Relaxed structures: HgCd2SeTe2

In HgCd2SeTe2, every Cd atom was replaced by Be or Mg. Each began in the structure of HgCd2SeTe2, and the atoms and the lattice relaxed within its symmetry.

HgMg2SeTe2 (I-4m2), held on the lattice of HgCd2SeTe2, relaxed in PBE (VASP):
{"group": "I-4m2", "cell": {"a": 4.601, "c": 19.399}, "sites": [["Hg", "2a", 0, 0, 0], ["Mg", "4e", 0, 0, 0.3226], ["Se", "2d", 0, 0.5, 0.75], ["Te", "4f", 0, 0.5, 0.0912]]}
